Monoclinic Sb2AsTe2 from first principles

This crystal was derived from Sb2AsS2 (C2/m) by replacing S by Te.

How was it computed?
Structure relaxed by r2SCAN+D3(BJ) in the program VASP. Relaxed separately: rev-vdW-DF2 (VASP).

Computing times, on virtual CPUs of a shared Intel Xeon server
Method | k-points | One run
r2SCAN+D3(BJ) (VASP) | 9×9×3 | 3.6 min on 8 CPUs
rev-vdW-DF2 (VASP) | 9×9×3 | 3.5 min on 8 CPUs
OFR2 (VASP) | 9×9×3 | 2.3 min on 4 CPUs
One run is the wall time to compute the 10-atom cell from scratch, at fixed geometry with those k-points, plus any analysis of its bands, orbitals and charges, which differs between methods.

The density of states is a broadened average over interpolated bands, and can be 20% or more from the value at the Fermi level itself.

Where are the atoms?
The crystal is monoclinic, C2/m (No. 12), with a = 11.806 Å, b = 4.173 Å, c = 13.568 Å, β = 114.7°. Its sites are Te 4i (0.2247, 0, 0.7175), 4i (0.4118, 0, 0.0852); As 4i (0.4063, 0, 0.5168); Sb 4i (0.0339, 0, 0.3389), 4i (0.1838, 0, 0.1035).

What does the calculation predict?
Property | Method and value
Formation energy (eV/atom) | r2SCAN+D3(BJ) gives −0.050, rev-vdW-DF2 gives −0.041
Volume per atom (Å³) | r2SCAN+D3(BJ) gives 30.37, rev-vdW-DF2 gives 29.92
Density of states at E_F (states/eV per atom) | r2SCAN+D3(BJ) gives 0.15, rev-vdW-DF2 gives 0.26

It has no band gap in r2SCAN+D3(BJ), and the states at the Fermi level are mainly Te p and Sb p.